Relaxed structures from a DFT study of Na on Zr's site in ZrO2 (Pca21)

They can include metastable forms and reference structures, such as a clean host or a free molecule. Learned potentials proposed many of the starting structures, and made any amorphous part.

A periodic cell (NaO128Zr63, charge -1), relaxed in r2SCAN:
192
Lattice="0 10.1442 10.1948 0 10.1442 -10.1948 -10.5722 10.1442 0" pbc="T T T"
O -3.886 15.065 -8.887
O -6.495 15.402 -8.912
O -1.359 10.241 -8.831
O -9.093 20.006 -8.824
O -1.902 13.031 -8.404
O -7.179 18.065 -8.378
Zr -0.162 8.995 -7.67
Zr -2.778 11.295 -7.68
Zr -5.457 14.036 -7.638
Zr -8.09 16.413 -7.65
O -4.077 15.045 -6.362
O -6.717 15.396 -6.359
O -1.411 10.359 -6.33
O -9.352 20.092 -6.323
O -0.714 7.97 -5.818
O -3.346 12.343 -5.826
O -5.988 13.024 -5.83
O -8.62 17.414 -5.812
O -3.352 17.421 -5.814
O -5.994 18.107 -5.816
O -0.706 13.075 -5.741
O -8.572 22.44 -5.673
Zr -2.468 8.966 -5.095
Zr -5.103 11.332 -5.112
Zr -7.764 14.013 -5.106
Zr -2.493 14.038 -5.087
Zr -10.403 16.433 -5.127
Zr -5.13 16.413 -5.094
Zr -7.769 19.134 -5.103
Zr -10.398 21.492 -5.102
O -1.201 5.31 -3.816
O -3.863 9.967 -3.824
O -6.513 10.335 -3.836
O -1.216 10.342 -3.805
O -3.868 15.043 -3.81
O -9.118 15.063 -3.842
O -6.502 15.415 -3.814
O -1.219 15.406 -3.806
O -9.148 20.11 -3.802
O -3.849 20.105 -3.824
O -6.494 20.51 -3.821
O -9.143 25.184 -3.801
O -1.939 7.958 -3.261
O -4.579 12.341 -3.281
O -7.209 13.021 -3.291
O -9.849 17.433 -3.293
O -4.586 17.421 -3.266
O -1.922 18.078 -3.314
O -7.213 18.15 -3.262
O -1.958 13.041 -3.243
O -9.883 22.479 -3.224
O -7.214 23.204 -3.227
Zr -0.035 3.919 -2.652
Zr -5.449 8.967 -2.564
Zr -0.161 8.971 -2.56
Zr -8.13 11.268 -2.612
Zr -5.466 14.033 -2.56
Zr -2.804 16.416 -2.553
Zr -8.073 16.454 -2.561
Zr -5.437 19.137 -2.552
Zr -8.097 21.492 -2.559
Zr -2.775 6.243 -2.519
Zr -2.809 11.334 -2.548
Zr -0.17 14.043 -2.542
O -1.515 20.359 -1.354
O -1.405 5.038 -1.252
O -4.072 9.953 -1.271
O -1.436 10.325 -1.265
O -6.699 10.409 -1.275
O -4.082 15.016 -1.258
O -9.311 15.17 -1.317
O -1.439 15.409 -1.262
O -6.683 15.457 -1.268
O -9.368 20.116 -1.272
O -4.101 20.157 -1.273
O -6.722 20.501 -1.278
O -9.366 25.17 -1.259
O -8.946 12.599 -0.879
O -10.397 12.964 -0.859
O -0.736 7.903 -0.76
O -3.329 7.24 -0.7
O -5.991 7.99 -0.745
O -3.396 12.349 -0.729
O -6.122 13.011 -0.743
O -0.729 13.024 -0.721
O -3.356 17.414 -0.738
O -8.636 17.458 -0.719
O -5.984 18.13 -0.713
O -0.691 18.088 -0.712
O -8.626 22.483 -0.707
O -3.21 22.503 -0.72
O -5.952 23.192 -0.716
O -8.616 27.519 -0.68
Zr -5.161 6.305 0.007
Zr -7.806 9.01 -0.013
Zr -2.492 8.969 -0.006
Zr -5.143 11.332 -0.008
Zr -2.49 14.039 -0.003
Zr -7.74 14.15 0.015
Zr -10.412 16.397 -0.001
Zr -5.099 16.431 -0.01
Zr -7.763 19.13 -0.014
Zr -2.47 19.13 0.008
Zr -10.413 21.482 -0.012
Zr -5.116 21.486 -0.004
Zr -7.761 24.19 -0.007
Zr -10.41 26.551 0.022
Zr -2.587 3.947 0.103
Na -10.453 11.131 0.134
O -1.247 5.291 1.277
O -3.866 9.972 1.267
O -6.502 10.332 1.268
O -1.218 10.331 1.261
O -9.163 15.035 1.281
O -3.871 15.028 1.287
O -6.517 15.438 1.278
O -1.215 15.371 1.28
O -9.151 20.104 1.258
O -3.916 20.092 1.269
O -6.501 20.502 1.264
O -9.132 25.157 1.286
O -4.562 7.287 1.824
O -1.935 7.975 1.821
O -4.589 12.344 1.828
O -7.226 13.036 1.779
O -1.939 13.017 1.819
O -9.864 17.409 1.813
O -4.581 17.402 1.834
O -1.912 18.017 1.808
O -7.23 18.124 1.844
O -9.867 22.472 1.817
O -4.531 22.521 1.786
O -7.202 23.17 1.813
O -9.872 27.52 1.863
O -9.845 12.324 2.157
Zr -5.463 8.973 2.544
Zr -0.158 8.967 2.526
Zr -2.81 11.333 2.539
Zr -0.153 14.032 2.545
Zr -5.444 19.112 2.53
Zr -8.083 21.472 2.515
Zr -0.161 3.874 2.579
Zr -2.794 6.293 2.573
Zr -8.13 11.33 2.555
Zr -5.461 14.038 2.552
Zr -8.098 16.417 2.563
Zr -2.8 16.389 2.555
O -1.437 5.272 3.845
O -4.063 9.968 3.822
O -6.7 10.336 3.826
O -1.417 10.332 3.8
O -9.346 15.039 3.847
O -6.708 15.415 3.827
O -1.426 15.399 3.834
O -9.334 20.093 3.786
O -4.048 20.101 3.816
O -6.692 20.483 3.81
O -9.361 25.175 3.83
O -4.071 15.017 3.852
O -0.701 7.952 4.345
O -8.623 22.486 4.303
O -3.331 12.338 4.382
O -5.983 13.038 4.372
O -0.707 13.034 4.362
O -8.637 17.41 4.375
O -3.343 17.408 4.382
O -5.977 18.102 4.377
Zr -10.398 21.464 5.037
Zr -2.462 8.969 5.095
Zr -5.113 11.338 5.09
Zr -7.76 14.045 5.118
Zr -2.462 14.032 5.117
Zr -10.416 16.41 5.119
Zr -5.106 16.406 5.105
Zr -7.748 19.104 5.066
O -1.192 10.343 6.341
O -9.147 20.11 6.302
O -3.829 15.039 6.406
O -6.485 15.415 6.381
O -9.787 22.506 6.766
O -4.552 12.361 6.918
O -1.846 13.027 6.944
O -9.862 17.417 6.937
O -4.552 17.408 6.943
O -7.212 18.104 6.909
Zr -2.761 11.324 7.631
Zr -5.435 14.046 7.649
Zr -0.15 9.003 7.688
Zr -8.103 16.423 7.663
O -9.212 20.021 8.825
O -6.716 15.418 8.931
O -4.095 15.06 8.956

A periodic cell (NaO128Zr63, charge +1, atomic moments summing to 1.7 μB), relaxed in r2SCAN:
192
Lattice="0 10.1442 10.1948 0 10.1442 -10.1948 -10.5722 10.1442 0" pbc="T T T"
O -1.317 10.314 -8.855
O -3.903 15.065 -8.891
O -6.521 15.419 -8.921
O -9.104 20.204 -8.836
O -1.915 13.079 -8.299
O -7.219 18.118 -8.333
Zr -0.176 9.025 -7.681
Zr -2.788 11.312 -7.674
Zr -8.103 16.421 -7.655
Zr -5.467 14.045 -7.647
O -4.08 15.044 -6.358
O -6.72 15.413 -6.369
O -1.418 10.36 -6.335
O -9.346 20.118 -6.334
O -8.763 22.564 -6.015
O -5.996 13.029 -5.854
O -0.738 13.044 -5.863
O -0.714 7.977 -5.828
O -3.362 12.336 -5.81
O -8.637 17.402 -5.8
O -3.376 17.436 -5.832
O -5.999 18.099 -5.796
Zr -2.483 8.959 -5.102
Zr -5.114 11.342 -5.111
Zr -7.759 14.03 -5.116
Zr -2.515 14.025 -5.087
Zr -10.425 16.435 -5.125
Zr -5.134 16.404 -5.091
Zr -7.782 19.079 -5.065
Zr -10.429 21.484 -5.099
O -1.212 5.288 -3.821
O -3.862 9.961 -3.822
O -6.492 10.313 -3.84
O -1.223 10.331 -3.809
O -9.153 15.026 -3.818
O -3.876 15.033 -3.806
O -6.522 15.417 -3.816
O -1.225 15.39 -3.815
O -9.152 20.123 -3.813
O -3.86 20.092 -3.815
O -6.501 20.474 -3.808
O -9.138 25.2 -3.794
O -1.942 7.947 -3.271
O -4.574 12.342 -3.271
O -7.178 13.002 -3.348
O -1.93 13.013 -3.292
O -9.865 17.411 -3.276
O -4.593 17.409 -3.263
O -1.915 18.067 -3.328
O -9.848 22.515 -3.322
O -7.223 23.154 -3.322
O -7.235 18.106 -3.247
Zr -0.107 3.945 -2.646
Zr -5.438 8.952 -2.559
Zr -0.169 8.968 -2.563
Zr -8.045 11.255 -2.618
Zr -2.808 11.328 -2.556
Zr -5.473 14.043 -2.573
Zr -2.801 6.247 -2.526
Zr -0.165 14.048 -2.546
Zr -8.096 16.412 -2.544
Zr -2.812 16.422 -2.543
Zr -5.445 19.113 -2.535
Zr -8.094 21.479 -2.548
O -1.521 20.372 -1.36
O -1.431 5.126 -1.252
O -4.035 9.926 -1.272
O -6.625 10.341 -1.286
O -1.425 10.334 -1.272
O -9.378 15.026 -1.252
O -4.1 15.013 -1.256
O -6.727 15.416 -1.263
O -1.446 15.409 -1.268
O -9.371 20.104 -1.275
O -4.113 20.149 -1.269
O -6.735 20.481 -1.268
O -9.374 25.179 -1.256
O -0.737 7.933 -0.751
O -8.268 12.359 -0.837
O -3.343 7.237 -0.703
O -6.005 7.961 -0.737
O -3.399 12.343 -0.727
O -6.064 13.015 -0.71
O -0.737 13.02 -0.743
O -8.656 17.407 -0.72
O -3.368 17.42 -0.733
O -6.011 18.106 -0.713
O -0.694 18.108 -0.711
O -8.655 22.497 -0.743
O -3.256 22.494 -0.707
O -5.997 23.171 -0.745
O -8.599 27.51 -0.655
O -0.527 3.001 -0.391
Na -10.415 11.042 -0.116
Zr -5.167 6.272 -0.019
Zr -7.791 9.005 -0.007
Zr -2.488 8.97 -0.011
Zr -5.106 11.282 -0.013
Zr -2.496 14.046 0.002
Zr -10.421 16.44 0.013
Zr -5.121 16.411 0.001
Zr -7.78 19.12 -0.011
Zr -2.478 19.135 0.012
Zr -10.42 21.485 -0.011
Zr -5.138 21.485 -0.001
Zr -7.788 24.192 -0.002
Zr -10.414 26.565 0.015
Zr -2.599 3.926 0.09
Zr -7.815 14.124 0.055
O -10.193 13.167 0.601
O -1.275 5.34 1.298
O -3.862 9.969 1.274
O -6.464 10.316 1.29
O -1.231 10.352 1.264
O -3.873 15.03 1.289
O -6.517 15.398 1.292
O -1.222 15.394 1.283
O -9.154 20.126 1.262
O -3.911 20.102 1.272
O -6.518 20.499 1.267
O -9.156 25.178 1.292
O -9.171 15.13 1.351
O -4.592 7.276 1.811
O -1.956 7.997 1.831
O -4.631 12.345 1.824
O -7.391 13.023 1.826
O -1.954 13.033 1.838
O -4.596 17.407 1.828
O -9.878 17.457 1.813
O -7.234 18.126 1.825
O -1.928 18.066 1.822
O -9.875 22.494 1.818
O -4.539 22.528 1.779
O -7.219 23.18 1.81
O -9.861 27.586 1.832
Zr -0.172 9.002 2.536
Zr -2.823 11.344 2.546
Zr -2.817 16.406 2.546
Zr -5.446 19.121 2.529
Zr -8.098 21.486 2.533
Zr -0.265 4.062 2.634
Zr -2.844 6.322 2.556
Zr -5.437 8.94 2.566
Zr -7.969 11.227 2.604
Zr -5.486 14.032 2.562
Zr -0.169 14.043 2.555
Zr -8.096 16.467 2.599
O -1.45 5.299 3.836
O -4.072 9.979 3.832
O -1.426 10.367 3.812
O -4.112 15.013 3.842
O -6.753 15.393 3.842
O -1.454 15.406 3.836
O -9.355 20.125 3.793
O -4.059 20.107 3.817
O -6.703 20.491 3.812
O -9.375 25.194 3.829
O -6.695 10.302 3.863
O -9.406 15.099 3.878
O -6.065 12.979 4.338
O -6.001 18.087 4.348
O -0.713 7.98 4.354
O -3.36 12.352 4.386
O -0.707 13.056 4.418
O -8.654 17.442 4.39
O -3.359 17.402 4.383
O -8.648 22.494 4.359
Zr -2.469 8.98 5.091
Zr -5.114 11.337 5.121
Zr -7.814 14.041 5.089
Zr -2.487 14.038 5.114
Zr -5.134 16.404 5.105
Zr -7.753 19.124 5.073
Zr -10.411 21.477 5.082
Zr -10.431 16.466 5.168
O -1.218 10.351 6.347
O -9.159 20.117 6.297
O -3.849 15.028 6.397
O -6.507 15.396 6.373
O -4.566 12.35 6.916
O -4.569 17.385 6.94
O -7.207 18.097 6.898
O -1.878 13.04 6.996
O -9.86 17.421 6.963
O -9.841 22.478 6.981
Zr -2.79 11.312 7.637
Zr -5.46 14.036 7.633
Zr -0.154 9.01 7.674
Zr -8.09 16.427 7.671
O -9.164 19.953 8.801
O -4.102 15.033 8.943
O -6.722 15.393 8.919

A periodic cell (NaO128Zr63, charge -2, atomic moments summing to 0.8 μB), relaxed in r2SCAN:
192
Lattice="0 10.1442 10.1948 0 10.1442 -10.1948 -10.5722 10.1442 0" pbc="T T T"
O -1.339 10.274 -8.87
O -3.881 15.052 -8.903
O -6.504 15.396 -8.922
O -9.1 20.01 -8.836
O -7.187 18.065 -8.362
O -1.954 13.064 -8.346
Zr -0.164 9.014 -7.698
Zr -2.779 11.309 -7.693
Zr -5.45 14.03 -7.654
Zr -8.096 16.406 -7.655
O -1.409 10.359 -6.351
O -4.076 15.033 -6.367
O -6.715 15.396 -6.369
O -9.355 20.086 -6.33
O -0.713 7.967 -5.824
O -3.341 12.334 -5.811
O -5.987 13.02 -5.842
O -8.625 17.401 -5.808
O -3.359 17.413 -5.829
O -5.996 18.104 -5.81
O -0.698 13.074 -5.733
O -8.577 22.432 -5.684
Zr -2.468 8.97 -5.113
Zr -5.112 11.328 -5.111
Zr -7.761 14.021 -5.102
Zr -2.491 14.035 -5.09
Zr -10.41 16.426 -5.126
Zr -5.13 16.403 -5.101
Zr -7.774 19.118 -5.106
Zr -10.397 21.488 -5.104
O -1.221 5.275 -3.845
O -3.855 9.962 -3.831
O -6.495 10.319 -3.839
O -1.214 10.341 -3.818
O -9.135 15.046 -3.829
O -3.863 15.041 -3.816
O -6.504 15.415 -3.822
O -1.215 15.407 -3.81
O -9.152 20.096 -3.805
O -3.865 20.088 -3.829
O -6.508 20.484 -3.82
O -9.145 25.178 -3.802
O -1.94 7.966 -3.271
O -4.571 12.334 -3.277
O -7.188 13.018 -3.316
O -9.876 17.409 -3.277
O -4.589 17.413 -3.274
O -7.234 18.106 -3.264
O -1.928 18.079 -3.32
O -1.952 13.043 -3.242
O -9.884 22.467 -3.223
O -7.225 23.192 -3.232
Zr -0.156 3.909 -2.628
Zr -2.812 6.272 -2.555
Zr -5.451 8.977 -2.563
Zr -0.162 8.969 -2.56
Zr -2.802 11.329 -2.558
Zr -5.456 14.03 -2.556
Zr -8.095 16.408 -2.557
Zr -5.455 19.11 -2.554
Zr -8.1 21.479 -2.558
Zr -8.128 11.33 -2.522
Zr -0.169 14.041 -2.547
Zr -2.804 16.418 -2.549
O -1.522 20.362 -1.366
O -1.444 5.287 -1.277
O -4.051 9.952 -1.281
O -1.421 10.338 -1.277
O -6.656 10.376 -1.28
O -9.414 15.032 -1.276
O -4.075 15.031 -1.27
O -6.736 15.4 -1.279
O -1.436 15.402 -1.268
O -9.361 20.1 -1.272
O -4.118 20.141 -1.281
O -6.735 20.473 -1.274
O -9.363 25.161 -1.262
O -0.783 2.907 -0.809
O -8.586 12.416 -0.84
O -3.358 7.27 -0.724
O -6 7.965 -0.748
O -0.71 7.965 -0.725
O -3.336 12.323 -0.72
O -0.705 13.031 -0.712
O -5.949 13.055 -0.71
O -8.649 17.401 -0.731
O -3.369 17.415 -0.737
O -6.007 18.096 -0.727
O -0.699 18.077 -0.723
O -8.624 22.469 -0.707
O -3.284 22.495 -0.731
O -5.969 23.176 -0.723
O -8.607 27.493 -0.665
Zr -2.525 3.943 0.018
Zr -5.149 6.286 -0.001
Zr -7.798 9.003 -0.018
Zr -2.483 8.969 -0.014
Zr -5.123 11.329 -0.012
Zr -7.785 14.002 -0.011
Zr -2.484 14.032 -0.008
Zr -10.429 16.4 -0.007
Zr -5.127 16.396 -0.008
Zr -7.779 19.098 -0.014
Zr -2.469 19.132 0
Zr -10.413 21.474 -0.014
Zr -5.14 21.468 -0.001
Zr -7.766 24.184 -0.01
Zr -10.408 26.549 0.016
Na -10.384 11.284 0.062
O -1.235 5.271 1.263
O -3.86 9.958 1.269
O -6.496 10.325 1.265
O -1.22 10.332 1.263
O -9.162 15.018 1.277
O -3.865 15.023 1.274
O -6.503 15.42 1.287
O -1.217 15.375 1.275
O -9.154 20.095 1.262
O -3.918 20.084 1.26
O -6.52 20.477 1.263
O -9.14 25.149 1.286
O -4.57 7.276 1.819
O -1.936 7.956 1.815
O -4.578 12.331 1.837
O -7.212 13.017 1.813
O -1.94 13.02 1.827
O -9.865 17.402 1.818
O -4.587 17.397 1.829
O -1.916 18.038 1.804
O -7.232 18.101 1.821
O -9.873 22.466 1.821
O -4.569 22.486 1.8
O -7.213 23.163 1.809
O -9.876 27.521 1.857
O -9.841 12.338 2.128
Zr -5.461 8.965 2.54
Zr -0.162 8.959 2.527
Zr -8.132 11.314 2.542
Zr -2.81 11.325 2.538
Zr -5.463 14.03 2.538
Zr -0.16 14.029 2.544
Zr -8.097 16.387 2.54
Zr -2.804 16.396 2.538
Zr -5.454 19.102 2.532
Zr -8.094 21.469 2.523
Zr -0.172 3.874 2.577
Zr -2.806 6.266 2.554
O -1.437 5.278 3.841
O -4.068 9.961 3.82
O -6.706 10.328 3.826
O -1.421 10.327 3.802
O -9.346 15.033 3.846
O -4.074 15.02 3.832
O -6.712 15.407 3.827
O -1.431 15.404 3.817
O -9.348 20.099 3.792
O -4.056 20.097 3.81
O -6.708 20.48 3.81
O -9.367 25.175 3.83
O -0.703 7.953 4.35
O -8.637 22.491 4.323
O -3.343 12.326 4.381
O -5.983 13.038 4.383
O -0.719 13.035 4.369
O -8.637 17.412 4.37
O -3.348 17.406 4.375
O -5.99 18.101 4.368
Zr -2.469 8.959 5.087
Zr -5.128 11.328 5.085
Zr -7.765 14.037 5.113
Zr -2.489 14.039 5.081
Zr -10.409 16.411 5.113
Zr -5.126 16.405 5.089
Zr -7.769 19.115 5.089
Zr -10.403 21.467 5.059
O -1.217 10.351 6.337
O -9.163 20.132 6.317
O -3.855 15.034 6.38
O -6.497 15.41 6.376
O -9.852 22.517 6.841
O -4.587 12.338 6.916
O -1.931 13.034 6.928
O -9.862 17.414 6.935
O -4.581 17.412 6.918
O -7.223 18.101 6.911
Zr -2.793 11.302 7.625
Zr -5.444 14.038 7.639
Zr -0.146 9.01 7.679
Zr -8.101 16.419 7.664
O -9.206 19.958 8.831
O -4.085 15.049 8.933
O -6.711 15.401 8.923

A periodic cell (NaO128Zr63, atomic moments summing to 0.9 μB), relaxed in r2SCAN:
192
Lattice="0 10.1442 10.1948 0 10.1442 -10.1948 -10.5722 10.1442 0" pbc="T T T"
O -3.903 15.073 -8.87
O -6.505 15.399 -8.905
O -1.37 10.237 -8.818
O -9.104 20.004 -8.824
O -1.894 13.018 -8.425
O -7.182 18.068 -8.378
Zr -0.166 8.991 -7.664
Zr -2.784 11.294 -7.675
Zr -8.09 16.412 -7.651
Zr -5.462 14.036 -7.63
O -4.082 15.043 -6.351
O -6.716 15.4 -6.355
O -1.416 10.359 -6.323
O -9.354 20.094 -6.322
O -0.717 7.972 -5.815
O -3.353 12.345 -5.828
O -5.993 13.024 -5.819
O -8.623 17.413 -5.808
O -3.356 17.418 -5.8
O -5.998 18.109 -5.81
O -0.714 13.067 -5.747
O -8.581 22.441 -5.678
Zr -2.474 8.965 -5.09
Zr -5.097 11.332 -5.114
Zr -7.759 14.017 -5.108
Zr -2.498 14.037 -5.08
Zr -10.4 16.441 -5.141
Zr -5.134 16.414 -5.087
Zr -7.772 19.137 -5.103
Zr -10.405 21.488 -5.093
O -1.213 5.318 -3.829
O -3.866 9.966 -3.82
O -6.511 10.33 -3.843
O -1.22 10.336 -3.797
O -3.874 15.039 -3.803
O -9.135 15.056 -3.846
O -6.511 15.407 -3.808
O -1.224 15.403 -3.799
O -9.153 20.1 -3.796
O -3.856 20.098 -3.821
O -6.501 20.496 -3.816
O -9.148 25.183 -3.794
O -1.944 7.952 -3.255
O -4.586 12.337 -3.274
O -7.225 13.025 -3.268
O -9.855 17.413 -3.28
O -4.59 17.415 -3.255
O -7.219 18.131 -3.259
O -1.925 18.085 -3.298
O -1.959 13.036 -3.24
O -9.886 22.473 -3.219
O -7.219 23.197 -3.223
Zr -0.074 3.944 -2.721
Zr -8.089 11.237 -2.655
Zr -5.445 8.962 -2.559
Zr -0.166 8.963 -2.556
Zr -5.461 14.033 -2.552
Zr -8.074 16.45 -2.565
Zr -8.102 21.486 -2.552
Zr -2.786 6.244 -2.509
Zr -2.807 11.331 -2.54
Zr -0.171 14.039 -2.532
Zr -2.803 16.412 -2.55
Zr -5.44 19.131 -2.545
O -1.387 4.969 -1.251
O -4.067 9.945 -1.267
O -1.432 10.314 -1.259
O -6.693 10.413 -1.281
O -4.076 15.015 -1.253
O -9.322 15.086 -1.297
O -1.438 15.41 -1.255
O -6.677 15.465 -1.26
O -9.369 20.095 -1.262
O -4.097 20.152 -1.273
O -1.502 20.393 -1.339
O -6.727 20.491 -1.272
O -9.368 25.173 -1.252
O -0.741 7.879 -0.759
O -8.895 12.488 -0.78
O -10.161 13.012 -0.787
O -3.328 7.228 -0.69
O -5.991 7.994 -0.741
O -3.392 12.343 -0.722
O -6.109 13.018 -0.725
O -0.729 13.019 -0.713
O -8.636 17.41 -0.717
O -3.353 17.417 -0.733
O -5.988 18.13 -0.705
O -0.691 18.104 -0.707
O -8.632 22.475 -0.7
O -3.219 22.504 -0.723
O -5.96 23.189 -0.708
O -8.625 27.534 -0.682
Zr -5.173 6.308 0.017
Zr -7.806 9.015 -0.008
Zr -2.493 8.962 0.002
Zr -5.134 11.325 -0.003
Zr -2.487 14.037 0.007
Zr -10.416 16.389 0.018
Zr -5.081 16.441 -0.009
Zr -7.77 19.116 -0.008
Zr -2.468 19.137 0.01
Zr -10.414 21.476 -0.004
Zr -5.125 21.481 -0.002
Zr -7.769 24.185 -0.001
Zr -10.415 26.553 0.026
Zr -2.623 3.946 0.117
Zr -7.673 14.184 0.072
Na -10.49 11.113 0.153
O -1.256 5.286 1.28
O -3.87 9.967 1.27
O -6.509 10.338 1.269
O -1.222 10.327 1.268
O -9.154 15.037 1.295
O -3.867 15.027 1.296
O -6.506 15.435 1.287
O -1.214 15.369 1.283
O -9.153 20.099 1.266
O -3.923 20.093 1.27
O -6.513 20.495 1.264
O -9.138 25.158 1.287
O -4.567 7.29 1.832
O -1.938 7.975 1.83
O -4.584 12.337 1.835
O -7.21 13.042 1.801
O -1.937 13.017 1.837
O -9.872 17.407 1.814
O -4.583 17.401 1.836
O -1.914 18.016 1.804
O -7.235 18.116 1.846
O -9.87 22.466 1.832
O -4.532 22.526 1.783
O -7.21 23.17 1.829
O -9.876 27.516 1.872
O -9.838 12.337 2.132
Zr -5.466 8.976 2.549
Zr -0.161 8.968 2.534
Zr -2.809 11.326 2.542
Zr -0.153 14.032 2.549
Zr -5.448 19.111 2.53
Zr -8.089 21.468 2.525
Zr -0.166 3.874 2.59
Zr -2.802 6.297 2.586
Zr -8.137 11.327 2.558
Zr -5.443 14.025 2.575
Zr -8.104 16.421 2.584
Zr -2.798 16.393 2.558
O -4.06 9.964 3.826
O -6.701 10.339 3.83
O -1.412 10.339 3.811
O -6.709 15.411 3.832
O -1.425 15.398 3.832
O -9.339 20.095 3.792
O -4.05 20.097 3.817
O -6.692 20.48 3.81
O -9.353 25.172 3.829
O -1.444 5.27 3.852
O -9.353 15.04 3.857
O -4.067 15.016 3.864
O -8.625 22.474 4.344
O -0.706 7.951 4.351
O -3.333 12.336 4.385
O -5.979 13.038 4.389
O -0.696 13.049 4.398
O -8.647 17.41 4.378
O -3.347 17.406 4.389
O -5.982 18.096 4.377
Zr -2.462 8.968 5.101
Zr -5.117 11.329 5.097
Zr -7.765 14.041 5.125
Zr -2.478 14.035 5.108
Zr -10.426 16.408 5.13
Zr -5.11 16.403 5.113
Zr -7.748 19.097 5.06
Zr -10.406 21.463 5.051
O -9.15 20.098 6.296
O -1.199 10.342 6.351
O -3.831 15.033 6.417
O -6.49 15.413 6.389
O -9.807 22.488 6.847
O -4.557 12.355 6.923
O -9.867 17.419 6.943
O -7.212 18.106 6.911
O -1.847 13.028 6.952
O -4.551 17.402 6.953
Zr -2.776 11.318 7.63
Zr -0.15 9.006 7.694
Zr -5.443 14.042 7.655
Zr -8.106 16.423 7.667
O -9.208 20.056 8.827
O -6.725 15.418 8.94
O -4.106 15.062 8.966

A periodic cell (NaO64Zr31, charge +1, net moment 2 μB), relaxed in HSE06:
96
Lattice="10.5722 0 0 5.2861 -10.1442 0 5.2861 0 -10.1948" pbc="T T T"
Zr 16.035 -9.009 -10.19
Zr 10.732 -3.862 -10.183
Zr 15.997 -3.867 -10.164
Zr 8.063 -1.161 -10.184
Zr 13.389 -1.173 -10.175
Zr 13.349 -6.168 -10.113
Zr 18.527 -6.222 -10.086
O 10.919 -7.139 -9.599
O 14.686 -9.985 -8.908
O 17.245 -5.227 -8.861
O 14.648 -4.944 -8.882
O 9.293 -4.812 -8.906
O 11.976 -0.18 -8.929
O 19.823 -10.005 -8.83
O 11.991 -5.176 -8.832
O 6.768 -0.1 -8.821
O 16.559 -7.913 -8.416
O 13.779 -7.31 -8.369
O 11.285 -2.86 -8.397
O 5.996 -2.826 -8.38
O 13.947 -2.258 -8.398
O 8.635 -7.226 -8.311
O 8.637 -2.163 -8.323
Zr 18.351 -8.983 -7.661
Zr 5.111 -1.119 -7.663
Zr 13.186 -9.083 -7.574
Zr 15.66 -6.289 -7.585
Zr 10.286 -6.072 -7.563
Zr 13.059 -3.85 -7.581
Zr 7.713 -3.81 -7.634
Zr 10.437 -1.213 -7.636
O 9.096 -4.882 -6.362
O 11.804 -0.17 -6.396
O 14.466 -10.005 -6.337
O 9.157 -9.943 -6.323
O 6.428 -5.244 -6.346
O 11.719 -5.214 -6.289
O 14.358 -4.943 -6.333
O 6.504 -0.166 -6.325
O 12.42 -7.899 -5.968
O 9.848 -7.287 -5.916
O 4.556 -2.222 -5.874
O 7.185 -7.938 -5.827
O 15.087 -7.327 -5.821
O 7.2 -2.879 -5.809
O 12.482 -2.85 -5.82
O 9.867 -2.216 -5.815
Zr 16.055 -8.981 -5.079
Zr 10.741 -8.949 -5.081
Zr 8.094 -6.305 -5.087
Zr 13.338 -6.286 -5.057
Zr 5.426 -3.871 -5.095
Zr 8.104 -1.227 -5.053
Zr 13.406 -1.203 -5.099
Zr 10.74 -3.842 -5.002
O 12.015 -0.185 -3.885
O 9.394 -10.019 -3.803
O 14.67 -9.984 -3.829
O 6.729 -5.283 -3.8
O 12.04 -5.25 -3.752
O 9.373 -4.932 -3.806
O 14.672 -4.909 -3.82
O 6.738 -0.19 -3.801
O 8.725 -7.353 -3.389
O 11.345 -7.91 -3.336
O 6.016 -2.901 -3.285
O 8.677 -2.259 -3.312
O 3.379 -2.243 -3.298
O 6.049 -7.965 -3.221
O 14.002 -7.304 -3.24
O 11.312 -2.888 -3.22
Zr 7.837 -9.071 -2.612
Zr 10.4 -6.268 -2.557
Zr 5.185 -6.22 -2.641
Zr 13.078 -9.003 -2.543
Zr 7.776 -3.886 -2.526
Zr 13.071 -3.887 -2.474
Zr 5.146 -1.221 -2.526
Zr 10.433 -1.165 -2.505
O 14.341 -10.091 -1.353
O 1.412 -0.361 -1.386
O 9.209 -9.997 -1.261
O 3.839 -5.072 -1.263
O 6.487 -0.18 -1.262
O 6.475 -5.277 -1.239
O 11.72 -5.28 -1.215
O 9.12 -4.893 -1.245
O 7.622 -7.918 -0.856
O 4.53 -2.256 -0.758
O 12.554 -7.934 -0.723
O 9.788 -7.312 -0.744
O 7.195 -2.876 -0.747
O 9.878 -2.199 -0.718
O 1.966 -2.962 -0.644
O 4.758 -7.171 -0.365
Na 5.439 -9.287 -0.098
